Relaxed structures from a DFT study of Mo on B's site in BP (F-43m)

They can include metastable forms and reference structures, such as a clean host or a free molecule. Learned potentials proposed many of the starting structures, and made any amorphous part.

A periodic cell (B26MoP27, charge +1, net moment 2 μB), relaxed in HSE06:
54
Lattice="-6.8043 0 6.8043 0 6.8043 6.8043 -6.8043 6.8043 0" pbc="T T T"
Mo -6.804 6.806 0.205
B -2.311 0.026 2.307
B -0.017 2.316 2.307
B -6.786 4.49 2.308
B -4.491 6.781 2.307
P -3.401 3.403 3.39
P -5.678 5.676 3.401
P -7.929 7.934 3.401
B -4.518 0.021 4.511
B -6.791 2.282 4.513
B -2.264 2.269 4.532
B -9.071 4.537 4.538
B -4.539 4.537 4.532
B -0.012 4.525 4.513
B -6.804 6.805 4.54
B -2.285 6.785 4.51
B -4.537 9.073 4.538
P -5.679 3.411 5.657
P -7.938 5.671 5.661
P -3.414 5.677 5.656
P -10.193 7.933 5.656
P -5.669 7.94 5.661
P -7.928 10.2 5.656
B -4.501 2.303 6.762
B -6.803 4.541 6.802
B -2.302 4.503 6.762
B -9.069 6.804 6.802
B -4.539 6.806 6.802
B -6.804 9.07 6.802
P -7.937 3.41 7.92
P -10.199 5.669 7.92
P -5.672 5.675 7.927
P -7.935 7.936 7.926
P -3.409 7.942 7.92
P -10.206 10.208 7.938
P -5.67 10.201 7.92
P -12.252 8.158 8.134
P -8.159 12.257 8.134
B -9.073 4.535 9.065
B -4.543 4.546 9.073
B -6.804 6.805 9.067
B -9.064 9.065 9.073
B -4.534 9.076 9.065
P -7.938 5.669 10.184
P -10.191 7.935 10.213
P -5.669 7.942 10.184
P -12.478 10.225 10.214
P -7.934 10.189 10.214
P -10.221 12.48 10.213
P -8.038 8.03 12.333
P -12.374 12.386 12.334
P -10.206 10.208 12.463
B -9.093 9.094 13.601
B -11.319 11.321 13.601

A periodic cell (B26MoP27, net moment 1 μB), relaxed in HSE06:
54
Lattice="-6.8043 0 6.8043 0 6.8043 6.8043 -6.8043 6.8043 0" pbc="T T T"
Mo -6.796 6.798 0.125
B -6.787 4.503 2.3
B -9.109 6.805 2.308
B -4.483 6.791 2.308
B -6.806 9.093 2.3
P -3.394 3.396 3.387
P -5.665 5.674 3.394
P -7.927 7.922 3.394
B -4.53 4.535 4.531
B -6.796 6.798 4.537
B -9.062 9.061 4.531
P -5.671 3.397 5.651
P -7.932 5.661 5.657
P -3.393 5.674 5.65
P -10.199 7.921 5.65
P -5.66 7.935 5.657
P -7.921 10.199 5.651
B -4.501 2.289 6.769
B -6.796 4.528 6.798
B -2.287 4.503 6.769
B -9.066 6.798 6.797
B -4.527 6.798 6.797
B -6.797 9.068 6.797
P -7.925 3.39 7.919
P -10.198 5.667 7.921
P -5.662 5.664 7.922
P -7.93 7.932 7.922
P -3.395 7.929 7.921
P -10.198 10.2 7.916
P -5.668 10.206 7.919
P -12.278 8.108 8.097
P -8.118 12.293 8.098
B -9.061 4.528 9.06
B -6.796 6.798 9.06
B -9.059 9.066 9.066
B -4.531 9.067 9.06
B -11.337 11.334 9.066
P -7.929 5.661 10.183
P -10.18 7.927 10.206
P -5.664 7.934 10.184
P -12.473 10.204 10.198
P -7.924 10.196 10.198
P -10.216 12.473 10.206
B -6.798 4.505 11.299
B -9.075 6.795 11.308
B -4.517 6.801 11.308
B -11.33 9.067 11.337
B -6.794 9.09 11.3
B -9.066 11.333 11.337
P -8.025 8.04 12.327
P -12.372 12.359 12.327
P -10.198 10.2 12.466
B -9.087 9.086 13.597
B -11.31 11.314 13.597

A periodic cell (B26MoP27, charge -1), relaxed in HSE06:
54
Lattice="-6.8043 0 6.8043 0 6.8043 6.8043 -6.8043 6.8043 0" pbc="T T T"
Mo -6.796 6.797 0.013
B -6.796 4.502 2.294
B -9.091 6.8 2.295
B -4.502 6.795 2.294
P -3.394 3.396 3.393
P -5.666 5.667 3.387
P -7.927 7.929 3.387
B -4.533 4.535 4.54
B -6.796 6.798 4.53
B -9.06 9.062 4.539
P -5.669 3.389 5.661
P -7.932 5.664 5.659
P -3.387 5.67 5.661
P -10.205 7.926 5.661
P -5.662 7.932 5.659
P -7.923 10.206 5.66
B -6.797 4.528 6.802
B -9.068 6.798 6.803
B -4.525 6.799 6.802
B -11.312 9.088 6.799
B -6.795 9.069 6.802
B -9.084 11.312 6.799
P -7.93 3.39 7.921
P -10.205 5.663 7.921
P -5.662 5.664 7.928
P -7.93 7.932 7.928
P -3.387 7.933 7.921
P -10.198 10.2 7.911
P -5.662 10.206 7.922
P -12.344 8.056 8.064
P -8.053 12.345 8.064
B -9.06 4.534 9.067
B -6.796 6.798 9.073
B -13.6 9.094 9.099
B -9.064 9.065 9.069
B -4.532 9.062 9.067
B -11.333 11.334 9.068
P -7.926 5.666 10.203
P -10.195 7.919 10.195
P -5.666 7.93 10.203
P -12.478 10.202 10.194
P -7.918 10.198 10.193
P -10.202 12.48 10.195
B -9.089 6.807 11.313
B -11.332 9.066 11.335
B -6.809 9.095 11.31
B -13.588 11.305 11.311
B -9.064 11.333 11.334
B -11.307 13.593 11.313
P -8.062 8.068 12.339
P -12.334 12.332 12.339
P -10.199 10.201 12.47
B -9.101 9.104 13.586
B -11.296 11.296 13.586

A periodic cell (B26MoP27, charge +3), relaxed in HSE06:
54
Lattice="-6.8043 0 6.8043 0 6.8043 6.8043 -6.8043 6.8043 0" pbc="T T T"
B -2.266 2.264 0.007
B -4.552 4.553 0.024
Mo -0.441 0.46 0.514
B -4.521 2.263 2.267
B -6.753 4.462 2.311
B -2.262 4.518 2.269
B -4.457 6.745 2.317
P -3.394 3.393 3.386
P -5.664 5.662 3.402
P -7.911 7.915 3.411
B -6.758 2.299 4.475
B -2.261 2.262 4.51
B -9.061 4.533 4.536
B -4.529 4.524 4.523
B -2.301 6.748 4.475
B -6.785 6.786 4.539
B -4.531 9.063 4.538
B -4.559 0.024 4.556
B -0.018 4.561 4.556
P -3.417 5.666 5.649
P -10.172 7.92 5.642
P -7.917 10.174 5.641
P -5.67 3.413 5.65
P -7.928 5.663 5.657
P -5.662 7.929 5.657
B -4.463 2.317 6.724
B -2.314 4.466 6.722
B -6.789 4.537 6.791
B -9.054 6.795 6.796
B -4.536 6.79 6.791
B -6.794 9.055 6.796
P -7.919 3.42 7.915
P -10.174 5.654 7.916
P -5.666 5.667 7.921
P -7.924 7.925 7.918
P -3.42 7.923 7.914
P -5.655 10.177 7.916
P -10.199 10.203 7.952
P -12.14 8.097 8.089
P -8.093 12.151 8.077
B -4.539 4.543 9.067
B -6.796 6.797 9.057
B -2.265 6.807 9.066
B -13.603 9.073 9.071
B -9.05 9.054 9.063
P -7.92 5.656 10.173
P -10.189 7.945 10.205
P -5.658 7.924 10.174
P -12.448 10.23 10.223
P -7.939 10.192 10.202
P -10.226 12.454 10.222
P -8.051 8.044 12.195
P -10.217 10.221 12.45
P -12.553 12.563 12.536

A periodic cell (B26MoP27, charge +2, net moment 1 μB), relaxed in HSE06:
54
Lattice="-6.8043 0 6.8043 0 6.8043 6.8043 -6.8043 6.8043 0" pbc="T T T"
B -4.581 4.584 0.015
Mo -0.365 0.387 0.523
B -4.521 2.26 2.262
B -6.761 4.447 2.335
B -2.257 4.521 2.264
B -4.44 6.753 2.344
P -3.394 3.394 3.381
P -5.665 5.663 3.407
P -7.915 7.913 3.394
B -6.773 2.28 4.502
B -2.258 2.262 4.507
B -9.079 4.547 4.539
B -4.525 4.524 4.53
B -6.792 6.793 4.538
B -2.278 6.766 4.505
B -4.545 9.08 4.54
B -4.564 0.022 4.558
B -0.015 4.565 4.556
P -10.175 7.925 5.641
P -7.92 10.178 5.641
P -5.673 3.41 5.654
P -7.934 5.67 5.658
P -3.41 5.67 5.655
P -5.668 7.935 5.658
B -4.462 2.32 6.735
B -2.309 4.47 6.735
B -6.795 4.541 6.791
B -9.058 6.802 6.802
B -4.538 6.796 6.791
B -6.799 9.06 6.802
P -7.938 3.413 7.891
P -10.181 5.659 7.922
P -5.67 5.673 7.921
P -7.928 7.93 7.927
P -3.411 7.939 7.894
P -5.661 10.185 7.922
P -10.197 10.207 7.956
P -12.112 8.092 8.109
P -8.093 12.138 8.105
B -6.803 2.269 9.053
B -4.544 4.547 9.069
B -6.798 6.801 9.065
B -2.278 6.801 9.059
B -9.053 9.058 9.079
P -7.929 5.664 10.182
P -10.178 7.946 10.234
P -5.664 7.935 10.182
P -12.467 10.229 10.211
P -7.94 10.185 10.23
P -10.234 12.473 10.219
P -8.076 8.076 12.269
P -10.266 10.269 12.458
P -12.552 12.566 12.541
B -9.13 9.13 13.562

A periodic cell (B26MoP27, charge +1, net moment 2 μB), relaxed in DD-RSH-CAM:
54
Lattice="-6.8043 0 6.8043 0 6.8043 6.8043 -6.8043 6.8043 0" pbc="T T T"
Mo -6.804 6.806 0.205
B -2.311 0.026 2.307
B -0.017 2.316 2.307
B -6.786 4.49 2.308
B -4.491 6.781 2.307
P -3.401 3.403 3.39
P -5.678 5.676 3.401
P -7.929 7.934 3.401
B -4.518 0.021 4.511
B -6.791 2.282 4.513
B -2.264 2.269 4.532
B -9.071 4.537 4.538
B -4.539 4.537 4.532
B -0.012 4.525 4.513
B -6.804 6.805 4.54
B -2.285 6.785 4.51
B -4.537 9.073 4.538
P -5.679 3.411 5.657
P -7.938 5.671 5.661
P -3.414 5.677 5.656
P -10.193 7.933 5.656
P -5.669 7.94 5.661
P -7.928 10.2 5.656
B -4.501 2.303 6.762
B -6.803 4.541 6.802
B -2.302 4.503 6.762
B -9.069 6.804 6.802
B -4.539 6.806 6.802
B -6.804 9.07 6.802
P -7.937 3.41 7.92
P -10.199 5.669 7.92
P -5.672 5.675 7.927
P -7.935 7.936 7.926
P -3.409 7.942 7.92
P -10.206 10.208 7.938
P -5.67 10.201 7.92
P -12.252 8.158 8.134
P -8.159 12.257 8.134
B -9.073 4.535 9.065
B -4.543 4.546 9.073
B -6.804 6.805 9.067
B -9.064 9.065 9.073
B -4.534 9.076 9.065
P -7.938 5.669 10.184
P -10.191 7.935 10.213
P -5.669 7.942 10.184
P -12.478 10.225 10.214
P -7.934 10.189 10.214
P -10.221 12.48 10.213
P -8.038 8.03 12.333
P -12.374 12.386 12.334
P -10.206 10.208 12.463
B -9.093 9.094 13.601
B -11.319 11.321 13.601

A periodic cell (B26MoP27, net moment 1 μB), relaxed in DD-RSH-CAM:
54
Lattice="-6.8043 0 6.8043 0 6.8043 6.8043 -6.8043 6.8043 0" pbc="T T T"
Mo -6.796 6.798 0.125
B -6.787 4.503 2.3
B -9.109 6.805 2.308
B -4.483 6.791 2.308
B -6.806 9.093 2.3
P -3.394 3.396 3.387
P -5.665 5.674 3.394
P -7.927 7.922 3.394
B -4.53 4.535 4.531
B -6.796 6.798 4.537
B -9.062 9.061 4.531
P -5.671 3.397 5.651
P -7.932 5.661 5.657
P -3.393 5.674 5.65
P -10.199 7.921 5.65
P -5.66 7.935 5.657
P -7.921 10.199 5.651
B -4.501 2.289 6.769
B -6.796 4.528 6.798
B -2.287 4.503 6.769
B -9.066 6.798 6.797
B -4.527 6.798 6.797
B -6.797 9.068 6.797
P -7.925 3.39 7.919
P -10.198 5.667 7.921
P -5.662 5.664 7.922
P -7.93 7.932 7.922
P -3.395 7.929 7.921
P -10.198 10.2 7.916
P -5.668 10.206 7.919
P -12.278 8.108 8.097
P -8.118 12.293 8.098
B -9.061 4.528 9.06
B -6.796 6.798 9.06
B -9.059 9.066 9.066
B -4.531 9.067 9.06
B -11.337 11.334 9.066
P -7.929 5.661 10.183
P -10.18 7.927 10.206
P -5.664 7.934 10.184
P -12.473 10.204 10.198
P -7.924 10.196 10.198
P -10.216 12.473 10.206
B -6.798 4.505 11.299
B -9.075 6.795 11.308
B -4.517 6.801 11.308
B -11.33 9.067 11.337
B -6.794 9.09 11.3
B -9.066 11.333 11.337
P -8.025 8.04 12.327
P -12.372 12.359 12.327
P -10.198 10.2 12.466
B -9.087 9.086 13.597
B -11.31 11.314 13.597

A periodic cell (B26MoP27, charge -1), relaxed in DD-RSH-CAM:
54
Lattice="-6.8043 0 6.8043 0 6.8043 6.8043 -6.8043 6.8043 0" pbc="T T T"
Mo -6.796 6.797 0.014
B -6.796 4.504 2.294
B -9.09 6.801 2.295
B -4.503 6.795 2.294
P -3.394 3.396 3.393
P -5.666 5.667 3.387
P -7.926 7.929 3.387
B -4.533 4.535 4.54
B -6.796 6.798 4.531
B -9.06 9.062 4.54
P -5.67 3.389 5.661
P -7.932 5.664 5.659
P -3.387 5.67 5.661
P -10.205 7.926 5.661
P -5.662 7.933 5.658
P -7.923 10.206 5.66
B -6.797 4.528 6.802
B -9.068 6.798 6.803
B -4.525 6.799 6.802
B -11.313 9.087 6.799
B -6.795 9.069 6.803
B -9.083 11.313 6.799
P -7.93 3.389 7.921
P -10.205 5.662 7.921
P -5.662 5.664 7.928
P -7.93 7.932 7.928
P -3.387 7.933 7.921
P -10.198 10.2 7.91
P -5.662 10.207 7.921
P -12.347 8.052 8.061
P -8.05 12.348 8.061
B -9.06 4.534 9.067
B -6.796 6.798 9.073
B -13.601 9.093 9.099
B -9.064 9.066 9.069
B -4.532 9.062 9.068
B -11.332 11.334 9.068
P -7.926 5.666 10.203
P -10.195 7.919 10.195
P -5.666 7.93 10.203
P -12.479 10.203 10.193
P -7.918 10.198 10.193
P -10.202 12.481 10.195
B -9.088 6.807 11.314
B -11.332 9.067 11.335
B -6.809 9.094 11.312
B -13.588 11.306 11.312
B -9.064 11.333 11.335
B -11.308 13.593 11.314
P -8.059 8.065 12.343
P -12.338 12.335 12.342
P -10.199 10.201 12.47
B -9.101 9.104 13.585
B -11.297 11.297 13.585

A periodic cell (B26MoP27, charge +3), relaxed in DD-RSH-CAM:
54
Lattice="-6.8043 0 6.8043 0 6.8043 6.8043 -6.8043 6.8043 0" pbc="T T T"
B -2.267 2.265 0.008
B -4.552 4.553 0.025
Mo -0.44 0.46 0.515
B -2.266 0.004 2.262
B -4.521 2.263 2.268
B -6.752 4.461 2.311
B -2.262 4.518 2.27
B -4.457 6.744 2.317
P -3.395 3.393 3.386
P -5.665 5.663 3.401
P -7.911 7.915 3.41
B -6.757 2.298 4.475
B -2.261 2.263 4.51
B -9.06 4.532 4.535
B -4.529 4.525 4.523
B -2.3 6.747 4.476
B -6.786 6.787 4.539
B -4.531 9.063 4.539
B -4.56 0.025 4.556
B -0.018 4.561 4.557
P -3.418 5.666 5.649
P -10.171 7.919 5.641
P -7.916 10.173 5.641
P -5.67 3.413 5.65
P -7.928 5.663 5.656
P -5.662 7.928 5.657
B -4.463 2.318 6.722
B -2.315 4.466 6.72
B -6.789 4.537 6.792
B -9.054 6.795 6.796
B -4.536 6.79 6.792
B -6.794 9.054 6.796
P -7.919 3.42 7.915
P -10.173 5.654 7.915
P -5.666 5.667 7.921
P -7.924 7.925 7.917
P -3.42 7.923 7.914
P -5.655 10.176 7.916
P -10.198 10.203 7.953
P -12.14 8.096 8.089
P -8.092 12.151 8.076
B -4.539 4.543 9.067
B -6.795 6.797 9.057
B -13.604 9.074 9.072
B -9.05 9.053 9.063
P -7.92 5.656 10.172
P -10.188 7.945 10.205
P -5.658 7.924 10.173
P -12.447 10.231 10.223
P -7.939 10.192 10.201
P -10.226 12.453 10.222
P -8.049 8.042 12.197
P -10.218 10.221 12.449
P -12.556 12.565 12.538

A periodic cell (B26MoP27, charge +2, net moment 1 μB), relaxed in DD-RSH-CAM:
54
Lattice="-6.8043 0 6.8043 0 6.8043 6.8043 -6.8043 6.8043 0" pbc="T T T"
B -4.583 4.585 0.015
Mo -0.36 0.382 0.523
B -4.522 2.261 2.263
B -6.76 4.446 2.336
B -2.257 4.521 2.264
B -4.439 6.751 2.345
P -3.394 3.395 3.381
P -5.665 5.663 3.407
P -7.915 7.913 3.392
B -6.773 2.279 4.504
B -2.258 2.262 4.506
B -9.078 4.547 4.539
B -4.526 4.524 4.53
B -6.792 6.793 4.537
B -2.276 6.766 4.507
B -4.545 9.08 4.54
B -4.564 0.022 4.557
B -0.016 4.565 4.556
P -10.174 7.923 5.64
P -7.919 10.177 5.64
P -5.673 3.41 5.655
P -7.934 5.67 5.657
P -3.411 5.671 5.655
P -5.668 7.935 5.657
B -4.461 2.32 6.733
B -2.309 4.469 6.733
B -6.795 4.541 6.792
B -9.058 6.801 6.802
B -4.538 6.797 6.792
B -6.799 9.059 6.802
P -7.939 3.413 7.89
P -10.181 5.659 7.921
P -5.67 5.673 7.921
P -7.928 7.93 7.927
P -3.412 7.941 7.893
P -5.661 10.186 7.921
P -10.197 10.207 7.958
P -12.111 8.093 8.11
P -8.093 12.137 8.105
B -6.805 2.27 9.053
B -4.545 4.548 9.068
B -6.798 6.801 9.066
B -2.277 6.804 9.058
B -9.052 9.057 9.08
P -7.929 5.664 10.182
P -10.177 7.946 10.235
P -5.664 7.935 10.182
P -12.466 10.229 10.21
P -7.941 10.184 10.231
P -10.233 12.472 10.217
P -8.075 8.075 12.274
P -10.268 10.271 12.457
P -12.554 12.568 12.541
B -9.133 9.133 13.562
